Relaxed structures from a DFT study of P on O's site in HfO2 (P21/c)

They can include metastable forms and reference structures, such as a clean host or a free molecule. Learned potentials proposed many of the starting structures, and made any amorphous part.

A periodic cell (Hf24O47P, charge +5), relaxed in r2SCAN:
72
Lattice="5.9776 -5.1817 -5.2301 5.9776 5.1817 -5.2301 3.3847 0 10.4407" pbc="T T T"
O 8.453 0.851 -7.05
Hf 10.145 -0.225 -6.801
Hf 7.287 2.349 -6.312
O 9.007 -1.779 -6.031
O 10.711 1.268 -5.292
O 11.418 -1.184 -5.226
O 6.256 -1.279 -5.114
O 6.164 3.868 -5.141
Hf 9.94 -2.171 -4.275
O 7.918 1.812 -4.332
Hf 9.643 2.805 -4.097
O 7.995 -3.273 -3.808
Hf 6.865 0.176 -3.697
Hf 12.048 0.238 -3.722
O 8.726 -0.687 -3.573
O 5.289 1.315 -2.679
O 10.44 1.356 -2.699
O 5.437 -3.919 -2.622
O 11.005 -1.308 -2.58
O 5.736 -1.341 -2.494
O 5.803 3.821 -2.539
P 8.458 -3.432 -2.294
O 12.809 0.924 -1.9
O 7.586 0.709 -1.723
O 2.43 0.863 -1.7
Hf 9.422 -0.119 -1.639
Hf 4.143 -0.167 -1.513
Hf 14.45 -0.241 -1.548
O 8.239 -2.128 -1.429
Hf 6.453 2.309 -1.101
Hf 6.081 -2.717 -0.983
O 3.023 -1.74 -0.766
O 8.172 3.398 -0.827
O 10.034 1.228 -0.119
O 10.303 -1.319 0.027
O 4.836 1.285 -0.025
O 5.289 -1.246 0.122
O 7.202 -3.467 0.58
O 12.384 1.642 0.781
O 7.16 1.732 0.808
Hf 8.938 -2.497 1.105
Hf 8.895 2.752 1.12
Hf 0.768 0.001 1.465
Hf 6.095 0.161 1.486
Hf 11.105 0.2 1.497
O 7.728 -0.918 1.648
O 12.815 -0.91 1.8
O 7.77 4.332 1.769
O 2.583 -0.773 1.895
O 9.538 -3.84 2.509
O 9.522 1.294 2.488
O 4.94 -1.329 2.732
O 9.991 -1.348 2.689
O 4.085 1.543 2.659
O 10.028 3.822 2.74
O 6.608 0.834 3.36
Hf 8.441 -0.19 3.686
Hf 3.502 -0.449 3.844
Hf 10.611 -2.732 4.062
Hf 5.654 -2.848 4.168
Hf 5.598 2.416 4.203
O 7.333 -1.716 4.432
O 7.263 3.464 4.424
O 9.254 -3.946 5.143
O 9.063 1.213 5.1
O 3.972 1.149 5.152
O 4.547 -1.352 5.39
O 6.259 1.72 6.055
Hf 8.053 -2.368 6.311
Hf 8.002 2.731 6.318
Hf 5.139 0.155 6.798
O 6.848 -0.879 7.053

A periodic cell (Hf24O47P, charge +4, atomic moments summing to 0.7 μB), relaxed in r2SCAN:
72
Lattice="5.9776 -5.1817 -5.2301 5.9776 5.1817 -5.2301 3.3847 0 10.4407" pbc="T T T"
O 8.43 0.814 -7.025
Hf 10.102 -0.285 -6.761
Hf 7.291 2.344 -6.325
O 8.991 -1.833 -5.971
O 10.658 1.237 -5.28
O 11.391 -1.214 -5.188
O 6.268 -1.291 -5.11
O 6.166 3.872 -5.145
O 7.924 1.818 -4.336
Hf 9.941 -2.267 -4.168
Hf 9.634 2.826 -4.082
O 8.016 -3.282 -3.687
Hf 6.883 0.176 -3.702
Hf 12.026 0.231 -3.728
O 8.724 -0.712 -3.543
O 5.3 1.314 -2.708
O 10.435 1.355 -2.707
O 5.313 -3.933 -2.65
O 5.737 -1.346 -2.496
O 10.989 -1.301 -2.549
O 5.788 3.828 -2.527
P 8.183 -3.43 -2.106
O 12.8 0.922 -1.904
O 7.596 0.739 -1.738
O 2.423 0.856 -1.711
Hf 14.441 -0.242 -1.567
Hf 9.421 -0.116 -1.623
Hf 4.153 -0.15 -1.522
O 8.314 -2.069 -1.292
Hf 6.47 2.336 -1.106
Hf 5.981 -2.742 -0.989
O 3.046 -1.757 -0.785
O 8.185 3.465 -0.844
O 4.86 1.296 -0.096
O 10.03 1.257 -0.131
O 10.343 -1.286 0.05
O 5.27 -1.213 0.144
O 7.162 -3.474 0.563
O 12.377 1.64 0.775
O 7.178 1.748 0.793
Hf 8.911 -2.454 1.074
Hf 8.91 2.78 1.088
Hf 0.722 0.009 1.471
Hf 6.043 0.233 1.509
Hf 11.108 0.195 1.484
O 7.718 -0.915 1.672
O 12.797 -0.948 1.823
O 7.757 4.331 1.767
O 2.551 -0.754 1.887
O 9.521 -3.834 2.475
O 9.544 1.307 2.463
O 4.457 1.394 2.522
O 4.958 -1.355 2.721
O 10.009 -1.352 2.672
O 10.027 3.828 2.73
O 6.74 0.841 3.393
Hf 8.46 -0.201 3.665
Hf 3.553 -0.369 3.776
Hf 10.608 -2.73 4.039
Hf 5.595 2.377 4.144
Hf 5.649 -2.837 4.153
O 7.345 -1.731 4.426
O 7.266 3.467 4.413
O 9.268 -3.944 5.137
O 4.002 1.19 5.126
O 9.095 1.211 5.087
O 4.562 -1.316 5.37
O 6.28 1.695 6.03
Hf 8.04 -2.364 6.306
Hf 7.993 2.719 6.294
Hf 5.136 0.174 6.778
O 6.846 -0.877 7.047

A periodic cell (Hf24O47P, charge +5), relaxed in r2SCAN:
72
Lattice="5.9776 -5.1817 -5.2301 5.9776 5.1817 -5.2301 3.3847 0 10.4407" pbc="T T T"
O 8.55 0.902 -7.051
Hf 10.218 -0.241 -6.754
Hf 7.298 -2.771 -6.278
Hf 7.284 2.359 -6.345
O 9.029 -1.744 -6.026
O 10.823 1.306 -5.284
O 6.167 3.905 -5.166
O 6.229 -1.259 -5.091
O 11.317 -1.227 -5.129
O 7.979 1.755 -4.422
O 8 -3.483 -4.342
Hf 9.679 2.792 -4.204
Hf 9.699 -2.424 -4.149
Hf 6.853 0.218 -3.7
Hf 11.63 0.176 -3.613
O 8.588 -0.838 -3.424
O 10.274 1.324 -2.68
O 5.252 1.366 -2.732
O 5.565 -3.861 -2.634
O 10.851 -1.355 -2.523
O 5.735 -1.292 -2.51
O 5.85 3.859 -2.515
O 12.682 0.756 -1.907
O 2.454 0.86 -1.789
O 7.514 0.785 -1.722
Hf 9.224 -0.251 -1.501
Hf 4.187 -0.144 -1.519
Hf 14.476 -0.129 -1.544
Hf 6.292 -2.598 -1.075
Hf 6.447 2.41 -1.094
O 8.306 3.339 -0.924
O 8.155 -1.891 -0.846
O 3.001 -1.684 -0.8
O 10.021 1.201 -0.083
O 4.883 1.284 -0.083
P 7.951 -4.681 0.113
O 10.462 -1.322 0.093
O 5.343 -1.224 0.074
O 12.376 1.67 0.774
O 7.21 -3.47 0.861
O 7.174 1.864 0.873
Hf 9.008 2.685 0.992
Hf 9.002 -2.227 1.195
O 7.825 4.635 1.303
Hf 0.826 0.109 1.414
Hf 11.188 0.205 1.54
Hf 6.059 0.276 1.485
O 7.776 -0.795 1.729
O 12.893 -0.892 1.783
O 2.602 -0.809 1.857
O 9.527 -3.78 2.541
O 9.594 1.325 2.492
O 5.055 -1.452 2.605
O 4.41 1.286 2.575
O 9.913 3.862 2.639
O 10.078 -1.288 2.743
O 6.712 0.807 3.412
Hf 3.646 -0.438 3.539
Hf 8.468 -0.193 3.712
Hf 5.672 2.427 4.075
Hf 5.668 -2.878 4.157
O 7.332 3.43 4.239
O 7.37 -1.79 4.377
O 9.098 -3.961 5.119
O 9.083 1.253 5.093
O 4.63 -1.31 5.261
O 3.532 0.982 5.281
O 6.151 1.732 5.951
Hf 8.062 -2.367 6.302
Hf 8.004 2.748 6.277
Hf 5.164 0.151 6.813
O 6.853 -0.876 7.023

A periodic cell (Hf24O47P, charge +2, atomic moments summing to 0.7 μB), relaxed in r2SCAN:
72
Lattice="5.9776 -5.1817 -5.2301 5.9776 5.1817 -5.2301 3.3847 0 10.4407" pbc="T T T"
O 8.437 0.856 -7.052
Hf 10.116 -0.263 -6.768
Hf 7.279 2.369 -6.359
Hf 7.255 -2.796 -6.328
O 8.988 -1.769 -6.042
O 10.667 1.25 -5.317
O 11.329 -1.239 -5.171
O 6.168 3.919 -5.173
O 6.214 -1.272 -5.11
O 8.015 -3.538 -4.431
O 7.93 1.827 -4.395
Hf 9.771 -2.389 -4.16
Hf 9.634 2.847 -4.11
Hf 11.954 0.198 -3.754
Hf 6.84 0.228 -3.729
O 8.626 -0.714 -3.547
O 5.268 1.36 -2.755
O 5.318 -3.889 -2.687
O 10.387 1.344 -2.747
O 5.697 -1.3 -2.505
O 10.909 -1.329 -2.546
O 5.783 3.876 -2.541
P 8.256 -2.979 -2.196
O 12.727 0.899 -1.905
O 7.587 0.85 -1.807
O 2.441 0.885 -1.836
Hf 14.406 -0.225 -1.6
Hf 9.364 -0.122 -1.619
Hf 4.149 -0.144 -1.55
Hf 6.432 2.401 -1.13
Hf 6.058 -2.734 -1.021
O 8.072 -1.817 -0.952
O 3.011 -1.7 -0.798
O 8.139 3.56 -0.839
O 4.876 1.29 -0.166
O 9.988 1.274 -0.167
O 10.352 -1.267 0.046
O 5.268 -1.224 0.127
O 7.143 -3.535 0.609
O 7.207 1.737 0.736
O 12.299 1.689 0.771
Hf 8.898 2.82 1.049
Hf 8.89 -2.434 1.071
Hf 0.745 0.141 1.407
Hf 6.079 0.235 1.455
Hf 11.084 0.197 1.477
O 7.724 -0.941 1.737
O 12.802 -0.897 1.779
O 7.697 4.301 1.768
O 2.524 -0.772 1.893
O 9.505 -3.854 2.448
O 4.608 1.255 2.423
O 9.537 1.322 2.436
O 4.919 -1.37 2.705
O 10.034 -1.358 2.687
O 10.011 3.844 2.684
O 6.81 0.868 3.367
Hf 3.504 -0.281 3.687
Hf 8.481 -0.225 3.661
Hf 5.604 -2.823 4.118
Hf 5.597 2.363 4.069
O 7.296 -1.716 4.407
O 7.255 3.475 4.385
O 9.069 -3.933 5.077
O 9.098 1.245 5.058
O 3.983 1.25 5.051
O 4.516 -1.263 5.31
O 6.28 1.715 5.975
Hf 7.997 -2.356 6.284
Hf 7.986 2.782 6.266
Hf 5.126 0.211 6.722
O 6.815 -0.866 7.009

A periodic cell (Hf24O47P, charge +1), relaxed in r2SCAN:
72
Lattice="5.9776 -5.1817 -5.2301 5.9776 5.1817 -5.2301 3.3847 0 10.4407" pbc="T T T"
O 8.46 0.831 -7.027
Hf 10.15 -0.243 -6.723
Hf 7.263 -2.778 -6.331
Hf 7.302 2.352 -6.339
O 9.012 -1.786 -5.986
O 10.763 1.267 -5.322
O 6.183 3.87 -5.15
O 6.248 -1.306 -5.076
O 11.363 -1.231 -5.128
O 7.991 1.77 -4.433
O 8.067 -3.559 -4.225
Hf 9.862 -2.356 -4.103
Hf 9.704 2.795 -4.121
Hf 6.878 0.227 -3.709
Hf 11.988 0.227 -3.73
O 8.657 -0.74 -3.507
O 5.301 -3.89 -2.676
O 10.436 1.342 -2.733
O 5.283 1.356 -2.736
O 5.704 -1.268 -2.496
O 10.928 -1.325 -2.501
O 5.795 3.861 -2.498
P 8.17 -3.304 -2.447
O 7.637 0.93 -1.861
O 12.778 0.917 -1.884
O 2.444 0.877 -1.767
Hf 14.434 -0.235 -1.576
Hf 4.162 -0.155 -1.517
Hf 9.315 -0.215 -1.55
Hf 6.458 2.379 -1.108
Hf 6.221 -2.664 -1.039
O 3.034 -1.726 -0.812
O 8.145 3.566 -0.804
O 8.004 -1.511 -0.65
O 4.899 1.299 -0.155
O 10.006 1.245 -0.147
O 10.446 -1.296 0.093
O 5.279 -1.213 0.143
O 7.224 -3.581 0.595
O 7.257 1.686 0.735
O 12.322 1.669 0.793
Hf 8.891 -2.393 1.038
Hf 8.924 2.81 1.067
Hf 0.742 0.06 1.472
Hf 6.126 0.198 1.485
Hf 11.118 0.184 1.497
O 12.84 -0.906 1.819
O 7.708 4.271 1.809
O 7.721 -0.997 1.908
O 2.541 -0.891 1.85
O 4.707 1.288 2.409
O 9.526 -3.857 2.466
O 9.567 1.309 2.461
O 4.944 -1.363 2.719
O 10.074 -1.363 2.723
O 10.03 3.838 2.707
O 6.851 0.867 3.416
Hf 3.47 -0.277 3.65
Hf 8.49 -0.25 3.718
Hf 5.599 -2.833 4.135
Hf 5.606 2.347 4.092
O 7.27 3.471 4.416
O 7.308 -1.732 4.474
O 9.154 -3.961 5.114
O 4.014 1.233 5.053
O 9.122 1.225 5.098
O 4.526 -1.282 5.34
O 6.297 1.696 6.014
Hf 8.01 -2.366 6.335
Hf 7.988 2.755 6.286
Hf 5.116 0.203 6.738
O 6.817 -0.871 7.039

A periodic cell (Hf24O47P, charge +1), relaxed in r2SCAN:
72
Lattice="5.9776 -5.1817 -5.2301 5.9776 5.1817 -5.2301 3.3847 0 10.4407" pbc="T T T"
O 8.431 0.859 -7.045
Hf 10.117 -0.256 -6.754
Hf 7.283 2.377 -6.355
Hf 7.26 -2.817 -6.34
O 8.971 -1.755 -6.039
O 10.678 1.253 -5.326
O 11.314 -1.246 -5.157
O 6.173 3.934 -5.163
O 6.218 -1.279 -5.106
O 8.068 -3.653 -4.567
O 7.936 1.835 -4.395
Hf 9.709 -2.408 -4.14
Hf 9.654 2.853 -4.115
Hf 11.935 0.203 -3.751
Hf 6.851 0.229 -3.728
O 8.644 -0.687 -3.554
O 5.278 1.375 -2.758
O 5.264 -3.883 -2.703
O 10.377 1.351 -2.74
O 5.68 -1.275 -2.512
O 10.89 -1.33 -2.528
O 5.78 3.889 -2.526
P 8.212 -3.107 -2.173
O 2.463 0.909 -1.896
O 12.712 0.89 -1.886
O 7.577 0.835 -1.797
Hf 9.349 -0.156 -1.606
Hf 14.4 -0.22 -1.598
Hf 4.151 -0.134 -1.553
Hf 6.087 -2.725 -1.063
Hf 6.427 2.407 -1.122
O 8.122 -1.87 -0.9
O 3.013 -1.689 -0.805
O 8.131 3.568 -0.831
O 4.88 1.295 -0.174
O 9.975 1.266 -0.168
O 10.38 -1.267 0.062
O 5.277 -1.212 0.117
O 7.121 -3.518 0.662
O 7.213 1.736 0.734
O 12.285 1.698 0.769
Hf 8.897 2.827 1.049
Hf 8.882 -2.436 1.07
Hf 0.752 0.167 1.419
Hf 6.079 0.237 1.451
Hf 11.083 0.199 1.477
O 7.737 -0.924 1.74
O 12.802 -0.894 1.784
O 7.687 4.302 1.773
O 2.519 -0.8 1.886
O 4.647 1.284 2.413
O 9.54 1.328 2.437
O 9.499 -3.861 2.456
O 4.92 -1.351 2.695
O 10.036 -1.356 2.687
O 10.01 3.85 2.688
O 6.824 0.871 3.373
Hf 3.464 -0.236 3.679
Hf 8.485 -0.225 3.664
Hf 5.581 -2.817 4.111
Hf 5.6 2.363 4.072
O 7.293 -1.72 4.395
O 7.263 3.476 4.387
O 9.059 -3.927 5.08
O 4.035 1.243 5.094
O 9.109 1.247 5.059
O 4.508 -1.273 5.31
O 6.314 1.71 5.97
Hf 7.991 -2.354 6.281
Hf 7.996 2.794 6.271
Hf 5.126 0.216 6.704
O 6.81 -0.872 6.998

A periodic cell (Hf24O47P, charge +3), relaxed in r2SCAN:
72
Lattice="5.9776 -5.1817 -5.2301 5.9776 5.1817 -5.2301 3.3847 0 10.4407" pbc="T T T"
O 8.474 0.892 -7.077
Hf 10.14 -0.255 -6.768
Hf 7.27 -2.76 -6.315
O 8.985 -1.7 -5.952
O 10.683 1.252 -5.314
O 11.362 -1.255 -5.178
O 6.164 3.914 -5.167
O 6.186 -1.255 -5.099
O 8.03 -3.484 -4.377
O 7.984 1.687 -4.432
Hf 9.908 -2.495 -4.207
Hf 9.62 2.824 -4.102
Hf 11.968 0.2 -3.772
Hf 6.727 0.262 -3.718
O 8.307 -1.152 -3.29
O 10.364 1.294 -2.764
O 5.254 1.36 -2.766
O 5.343 -3.902 -2.684
O 10.854 -1.315 -2.581
O 5.637 -1.277 -2.48
O 5.798 3.879 -2.549
P 8.159 -2.578 -2.406
O 12.754 0.945 -1.963
O 7.645 0.911 -1.891
O 2.444 0.928 -1.831
Hf 14.414 -0.216 -1.607
Hf 4.108 -0.165 -1.529
Hf 9.396 -0.089 -1.528
Hf 6.484 2.414 -1.156
Hf 6.084 -2.723 -1.017
O 8.051 -1.668 -0.901
O 8.149 3.594 -0.822
O 2.962 -1.676 -0.746
O 4.913 1.278 -0.19
O 10.009 1.289 -0.149
O 10.38 -1.263 0.055
O 5.248 -1.25 0.148
O 7.206 -3.614 0.492
O 7.244 1.691 0.694
O 12.334 1.652 0.745
Hf 8.902 -2.446 1.031
Hf 8.902 2.833 1.058
Hf 0.752 0.145 1.393
Hf 6.122 0.203 1.446
Hf 11.101 0.198 1.499
O 7.714 -1.009 1.78
O 12.789 -0.926 1.823
O 7.671 4.261 1.797
O 2.514 -0.764 1.919
O 9.508 -3.857 2.418
O 4.637 1.205 2.401
O 9.548 1.318 2.44
O 4.914 -1.405 2.714
O 10.046 -1.349 2.7
O 10.005 3.849 2.688
O 6.835 0.888 3.341
Hf 3.547 -0.283 3.677
Hf 8.481 -0.231 3.667
Hf 5.596 2.366 4.05
Hf 5.631 -2.826 4.121
Hf 10.655 2.353 4.077
O 7.278 -1.69 4.442
O 7.223 3.522 4.405
O 3.981 1.263 4.996
O 9.103 -3.92 5.066
O 9.083 1.261 5.061
O 4.519 -1.256 5.308
O 6.277 1.702 5.945
Hf 7.989 -2.359 6.298
Hf 7.962 2.799 6.257
Hf 5.119 0.22 6.717
O 6.777 -0.891 7.044

A periodic cell (Hf24O47P, charge +4, atomic moments summing to 0.7 μB), relaxed in r2SCAN:
72
Lattice="5.9776 -5.1817 -5.2301 5.9776 5.1817 -5.2301 3.3847 0 10.4407" pbc="T T T"
O 8.463 0.875 -7.067
Hf 10.139 -0.24 -6.791
Hf 7.247 -2.742 -6.338
O 9 -1.723 -5.969
O 10.678 1.245 -5.298
O 11.396 -1.231 -5.21
O 6.163 3.897 -5.176
O 6.202 -1.256 -5.111
O 7.973 1.695 -4.417
Hf 10.006 -2.43 -4.291
O 7.993 -3.377 -4.212
Hf 9.617 2.823 -4.097
Hf 11.984 0.22 -3.749
Hf 6.727 0.254 -3.731
O 8.393 -1.176 -3.308
O 5.261 1.341 -2.764
O 5.361 -3.912 -2.667
O 10.371 1.315 -2.748
O 10.856 -1.315 -2.599
O 5.794 3.854 -2.565
P 8.043 -2.613 -2.547
O 5.686 -1.31 -2.493
O 7.644 0.866 -1.888
O 12.751 0.934 -1.938
O 2.435 0.907 -1.768
Hf 14.419 -0.216 -1.603
Hf 4.112 -0.18 -1.541
Hf 9.404 -0.098 -1.522
Hf 6.511 2.388 -1.172
Hf 6.071 -2.732 -0.974
O 8.121 -1.739 -0.982
O 2.979 -1.703 -0.76
O 8.166 3.559 -0.846
O 4.909 1.274 -0.186
O 10.001 1.286 -0.135
O 10.393 -1.258 0.053
O 5.252 -1.243 0.141
O 7.199 -3.581 0.52
O 7.208 1.717 0.716
O 12.33 1.665 0.756
Hf 8.905 -2.435 1.024
Hf 8.9 2.824 1.066
Hf 0.736 0.084 1.405
Hf 6.086 0.213 1.476
Hf 11.099 0.204 1.497
O 7.71 -0.962 1.736
O 12.797 -0.911 1.807
O 7.688 4.288 1.781
O 2.518 -0.748 1.902
O 9.514 -3.84 2.434
O 4.525 1.288 2.423
O 9.534 1.321 2.451
O 4.918 -1.374 2.71
O 10.029 -1.347 2.692
O 10.012 3.847 2.688
O 6.772 0.867 3.353
Hf 3.542 -0.281 3.697
Hf 8.461 -0.221 3.657
Hf 5.622 -2.816 4.128
Hf 5.585 2.377 4.073
Hf 10.65 2.351 4.076
O 7.293 -1.707 4.426
O 7.233 3.502 4.39
O 3.97 1.258 5.019
O 9.138 -3.928 5.081
O 9.073 1.249 5.066
O 4.523 -1.255 5.316
O 6.262 1.71 5.97
Hf 7.993 -2.367 6.29
Hf 7.954 2.781 6.252
Hf 5.116 0.213 6.735
O 6.804 -0.876 7.038

A periodic cell (Hf48O95P, charge -1), relaxed in r2SCAN:
144
Lattice="-4.249 10.3634 -5.2171 -4.249 -10.3634 -5.2171 -6.8419 0 10.4537" pbc="T T T"
Hf -7.582 0.166 -8.895
O -8.745 -1.464 -7.787
O -6.897 -4.418 -6.997
Hf -10.166 -0.188 -6.747
P -7.184 0.431 -6.381
Hf -7.972 -2.821 -6.324
Hf -8.187 2.576 -6.213
O -6.067 -2.043 -6.137
O -6.359 3.481 -6
O -4.49 -9.124 -5.341
O -4.428 -3.998 -5.308
O -4.417 1.244 -5.313
O -9.743 1.333 -5.289
O -4.485 6.426 -5.339
O -9.153 -1.293 -5.103
O -7.299 -3.434 -4.394
Hf -5.552 -2.407 -4.155
Hf -5.59 -7.553 -4.14
Hf -10.682 -2.357 -4.137
O -7.487 2.035 -4.122
Hf -5.623 2.81 -4.114
Hf -5.576 7.966 -4.139
Hf -8.403 0.25 -3.787
Hf -8.485 -4.958 -3.71
Hf -3.343 -4.979 -3.686
Hf -3.331 0.222 -3.685
Hf -8.462 5.432 -3.661
Hf -3.353 5.367 -3.7
O -6.706 -0.859 -3.467
O -6.766 -6.031 -3.427
O -11.863 -0.865 -3.402
O -6.696 4.428 -3.437
O -4.975 -8.977 -2.763
O -10.05 -3.848 -2.729
O -4.921 -3.837 -2.725
O -10.046 1.327 -2.698
O -4.932 1.32 -2.732
O -4.904 6.471 -2.733
O -4.478 -6.451 -2.49
O -9.54 -1.335 -2.512
O -4.416 -1.334 -2.5
O -9.548 3.848 -2.463
O -4.446 3.811 -2.508
O -7.755 -4.297 -1.812
O -2.608 -4.314 -1.793
O -7.74 0.797 -1.785
O -12.834 0.852 -1.767
O -2.608 0.857 -1.8
O -7.724 6.051 -1.772
Hf -6.062 -5.347 -1.522
Hf -11.094 -0.219 -1.525
Hf -6.005 -0.227 -1.534
Hf -5.988 4.978 -1.529
Hf -8.911 -2.785 -1.091
Hf -3.787 -2.795 -1.092
Hf -8.873 2.344 -1.107
Hf -3.791 2.36 -1.093
Hf -8.879 7.575 -1.067
O -7.195 -6.88 -0.795
O -12.273 -1.75 -0.801
O -7.169 -1.744 -0.82
O -2.058 -1.728 -0.816
O -7.161 3.438 -0.836
O -2.057 3.425 -0.83
O -7.18 8.667 -0.81
O -10.463 -3.925 -0.111
O -5.367 -3.889 -0.123
O -5.358 1.249 -0.124
O -10.456 1.252 -0.096
O -10.457 6.431 -0.099
O -5.331 6.434 -0.125
O -9.972 -6.432 0.124
O -9.967 -1.255 0.1
O -4.867 -1.248 0.113
O -9.975 3.913 0.138
O -4.864 3.923 0.108
O -4.956 -6.344 0.168
O -8.194 -8.614 0.843
O -13.273 -3.46 0.846
O -8.156 -3.459 0.813
O -3.076 -3.423 0.82
O -8.141 1.721 0.804
O -3.065 1.736 0.802
O -8.155 6.904 0.818
O -13.273 1.709 0.879
Hf -6.462 -7.568 1.137
Hf -11.539 -2.389 1.095
Hf -6.43 -2.376 1.082
Hf -11.542 2.785 1.111
Hf -6.424 2.8 1.077
Hf -9.323 -4.97 1.533
Hf -9.302 0.209 1.513
Hf -4.196 0.21 1.538
Hf -9.322 5.39 1.532
O -7.623 -6.048 1.841
O -7.583 -0.855 1.791
O -2.483 -0.85 1.791
O -12.644 -0.835 1.8
O -12.72 4.296 1.833
O -7.601 4.306 1.798
O -10.902 -3.889 2.512
O -5.786 -3.84 2.509
O -10.875 1.294 2.522
O -5.778 1.336 2.496
O -10.888 6.502 2.511
O -10.401 -6.542 2.748
O -10.296 -1.423 2.685
O -5.293 -1.335 2.731
O -10.412 3.823 2.742
O -5.294 3.845 2.722
O -10.401 9.014 2.743
O -8.574 -4.337 3.435
O -8.579 0.851 3.425
O -3.455 0.87 3.424
O -8.586 6.028 3.434
Hf -11.973 -5.426 3.709
Hf -6.853 -5.416 3.725
Hf -11.779 -0.299 3.738
Hf -6.858 -0.224 3.702
Hf -11.98 4.952 3.717
Hf -6.856 4.96 3.697
Hf -4.63 2.364 4.133
Hf -9.763 -8.011 4.172
Hf -9.729 -2.859 4.152
Hf -9.74 2.369 4.162
Hf -9.749 7.546 4.152
O -8.04 -6.922 4.449
O -8.018 -1.746 4.417
O -8.024 3.451 4.419
O -6.212 1.248 5.104
O -10.852 3.915 5.34
O -10.831 9.087 5.343
O -10.838 -6.474 5.363
O -10.766 -1.278 5.357
O -5.724 -1.256 5.35
O -8.979 1.718 6.049
O -8.989 -3.478 6.053
Hf -7.287 -2.382 6.32
Hf -7.272 2.8 6.317
Hf -5.077 0.213 6.761
O -8.453 -0.87 7.034
O -8.456 4.303 7.021
O -6.639 1.321 7.728
Hf -7.719 -0.226 8.935

A periodic cell (Hf48O95P, charge +1), relaxed in r2SCAN:
144
Lattice="-4.249 10.3634 -5.2171 -4.249 -10.3634 -5.2171 -6.8419 0 10.4537" pbc="T T T"
Hf -7.654 0.164 -8.968
O -9.075 1.383 -7.936
O -8.64 -1.305 -7.674
O -6.901 -4.391 -7.001
Hf -10.246 -0.219 -6.686
Hf -8.013 -2.843 -6.295
Hf -8.229 2.576 -6.303
O -6.175 -1.938 -6.127
O -6.346 3.432 -6.071
P -7.085 0.441 -5.768
O -4.5 -9.129 -5.334
O -4.463 -3.967 -5.318
O -9.724 1.318 -5.282
O -4.388 1.268 -5.329
O -4.495 6.438 -5.333
O -9.241 -1.358 -5.064
O -7.224 1.695 -4.52
O -7.308 -3.473 -4.412
O -7.303 6.903 -4.403
Hf -5.604 -7.538 -4.145
Hf -10.751 -2.408 -4.107
Hf -5.582 -2.406 -4.145
Hf -5.503 2.855 -4.14
Hf -5.597 7.974 -4.122
Hf -8.51 -4.968 -3.701
Hf -3.359 -4.959 -3.698
Hf -8.525 0.106 -3.689
Hf -3.328 0.227 -3.676
Hf -8.479 5.413 -3.668
Hf -3.344 5.403 -3.686
O -6.793 -6.047 -3.415
O -6.792 -0.971 -3.351
O -11.894 -0.888 -3.371
O -6.769 4.273 -3.427
O -10.067 -3.853 -2.706
O -4.94 -3.826 -2.722
O -10.065 1.319 -2.692
O -4.929 1.347 -2.746
O -4.926 6.528 -2.717
O -4.507 -6.434 -2.519
O -9.576 -1.341 -2.467
O -4.436 -1.317 -2.494
O -9.559 3.837 -2.476
O -4.442 3.849 -2.503
O -7.704 0.902 -1.868
O -7.763 -4.279 -1.809
O -2.629 -4.314 -1.801
O -12.862 0.86 -1.755
O -2.616 0.864 -1.798
O -7.724 6.048 -1.806
Hf -6.084 -5.339 -1.525
Hf -11.143 -0.211 -1.492
Hf -6.018 -0.227 -1.524
Hf -6.017 4.952 -1.516
Hf -3.8 -2.796 -1.087
Hf -8.901 2.358 -1.087
Hf -3.8 2.364 -1.081
Hf -8.918 7.546 -1.077
Hf -8.927 -2.791 -1.05
O -7.197 -6.882 -0.787
O -7.213 -1.693 -0.762
O -2.072 -1.728 -0.795
O -2.07 3.438 -0.811
O -7.193 3.465 -0.792
O -7.229 8.655 -0.797
O -12.328 -1.702 -0.736
O -10.495 -3.904 -0.084
O -5.369 -3.913 -0.111
O -5.352 1.246 -0.115
O -10.472 1.255 -0.087
O -10.488 6.421 -0.101
O -5.374 6.395 -0.106
O -9.976 -6.424 0.129
O -4.911 -6.408 0.144
O -4.869 -1.262 0.125
O -10.005 -1.249 0.133
O -9.992 3.907 0.136
O -4.873 3.902 0.113
O -8.195 -8.635 0.84
O -8.162 -3.467 0.822
O -8.138 1.695 0.791
O -3.039 1.707 0.805
O -8.19 6.868 0.801
O -13.293 -3.428 0.862
O -13.305 1.716 0.915
Hf -6.484 -7.572 1.132
Hf -11.575 -2.359 1.133
Hf -6.443 -2.373 1.099
Hf -11.563 2.788 1.116
Hf -6.438 2.801 1.093
Hf -9.343 -4.964 1.541
Hf -9.301 0.209 1.517
Hf -4.21 0.209 1.54
Hf -9.348 5.369 1.538
O -7.637 -6.053 1.839
O -7.6 -0.868 1.822
O -2.464 -0.857 1.833
O -12.732 4.318 1.811
O -7.626 4.292 1.827
O -12.73 -0.78 1.93
O -10.919 -3.871 2.521
O -5.797 -3.856 2.509
O -10.888 1.295 2.525
O -5.775 1.328 2.502
O -10.905 6.497 2.512
O -10.322 -1.413 2.705
O -5.299 -1.341 2.735
O -10.43 3.822 2.742
O -5.309 3.846 2.733
O -10.417 -6.534 2.752
O -10.422 9.01 2.755
O -8.592 -4.346 3.442
O -8.583 0.857 3.427
O -3.454 0.884 3.423
O -8.594 6.048 3.438
Hf -11.985 -5.411 3.71
Hf -6.875 -5.424 3.723
Hf -6.862 -0.228 3.714
Hf -12.004 4.965 3.697
Hf -6.866 4.972 3.711
Hf -11.73 -0.277 3.761
Hf -9.713 2.383 4.146
Hf -4.651 2.372 4.142
Hf -9.78 -7.992 4.168
Hf -9.73 -2.862 4.157
Hf -9.767 7.536 4.151
O -8.054 -6.935 4.449
O -8.033 -1.74 4.427
O -8.026 3.465 4.433
O -6.222 1.253 5.112
O -10.852 3.937 5.341
O -10.856 -6.461 5.359
O -10.795 -1.273 5.362
O -5.736 -1.263 5.356
O -10.858 9.104 5.36
O -9.011 -3.465 6.052
O -8.989 1.732 6.056
Hf -7.294 -2.387 6.322
Hf -7.283 2.807 6.327
Hf -5.099 0.208 6.768
O -8.468 -0.873 7.039
O -8.469 4.319 7.026
O -6.657 1.325 7.735
Hf -7.745 -0.227 8.921
